Orthorhombic OsBi2 from first principles

This crystal was derived from OsAs2 (Pnnm) by replacing As by Bi.

VASP relaxed the cell in r2SCAN, with PBE PAW potentials (Os, Bi_d), a 450 eV cutoff, Gaussian smearing of 0.02 eV. A copy was also relaxed with PBEsol (Quantum ESPRESSO), the machine-learned potential SevenNet-l3i5 and LAK (VASP).

Computing times, on virtual CPUs of a shared Intel Xeon server
Method | k-points | One run
r2SCAN (VASP) | 4×4×8 | not given
r2SCAN (GPAW) | 4×4×8 | 2 min on 6 CPUs
PBEsol (Quantum ESPRESSO) | 4×4×8 | not given
mTASK (VASP) | 4×4×8 | not given
LAK (VASP) | 4×4×8 | not given
SevenNet-l3i5 | n/a | under 1 s on 1 CPU
One run is the wall time to compute the 6-atom cell from scratch, at fixed geometry with those k-points, plus any analysis of its bands, orbitals and charges, which differs between methods.

Spin-orbit coupling is left out of the properties listed below, though the crystal holds Bi and Os.

Property | r2SCAN | PBEsol | SevenNet-l3i5 | LAK
Band gap (eV) | 0.06 | 0.00 | n/a | 0.05
Formation energy (eV/atom) | 0.375 | 0.430 | 0.394 | 0.508
Volume per atom (Å³) | 24.28 | 23.85 | 24.43 | 25.65
Bulk modulus (GPa) | n/a | 113 | 101 | n/a
Shear modulus (GPa) | n/a | 67 | 24 | n/a
Debye temperature from elasticity (K) | n/a | 251 | 154 | n/a
Highest TO phonon at Γ (cm⁻¹) | n/a | 178 | 174 | n/a

At 0 K, PBEsol finds no imaginary vibration at the zone centre. In r2SCAN it is unstable against its elements.

data_OsBi2
_symmetry_space_group_name_H-M 'Pnnm'
_symmetry_Int_Tables_number 58
_cell_length_a 6.216
_cell_length_b 6.983
_cell_length_c 3.357
_cell_angle_alpha 90
_cell_angle_beta 90
_cell_angle_gamma 90
loop_
_atom_site_label
_atom_site_fract_x
_atom_site_fract_y
_atom_site_fract_z
Bi1 0.1859 0.3553 0
Os1 0 0 0